CsVAs2Te7 (C2)

The starting structure is that of CsVP2S7 (C2), with P replaced by As and S replaced by Te.

How was it computed?
We optimised the atoms and lattice with plane-wave PBE, keeping the symmetry. For comparison we relaxed it with the machine-learned potential PET-OMat-S.

Computing times, on virtual CPUs of a shared Intel Xeon (Granite Rapids) server
Method | k-points | One run
PBE | 3×3×3 | 72 s on 6 CPUs
PET-OMat-S | n/a | under 1 s on 1 CPU
One run is the wall time to compute the 11-atom cell from scratch, at fixed geometry with those k-points, plus any analysis of its bands, orbitals and charges, which differs between methods.

Bulk CsVAs2Te7 was computed with parallel spins. At its relaxed geometry under PBE, the lower of two antiparallel starts ends within 15 meV per magnetic atom, so the true order is left open.

What does the calculation predict?
Property | Method and value
Formation energy (eV/atom) | PBE gives −0.171, PET-OMat-S gives −0.183
Spin moment per atom (μB) | PBE gives 0.18
Volume per atom (Å³) | PBE gives 42.93, PET-OMat-S gives 42.33

It has no band gap in PBE.

What is known of its stability?
At 0 K, PET-OMat-S finds a vibration that is very soft or unstable.

Where are the atoms?
{"space_group": "C2 (No. 5)", "abc_angstrom": [10.774, 11.707, 7.618], "angles": [90, 100.57, 90], "sites": [["V", "2b", 0, 0.4823, 0.5], ["As", "4c", 0.3245, 0.3646, 0.4414], ["Te", "4c", 0.1322, 0.4528, 0.2265], ["Te", "4c", 0.2115, 0.3844, 0.7256], ["Te", "4c", 0.328, 0.1244, 0.3113], ["Te", "2b", 0, 0.0288, 0.5], ["Cs", "2a", 0, 0.1489, 0]]}

V has 6 Te at 2.70 to 2.83 Å.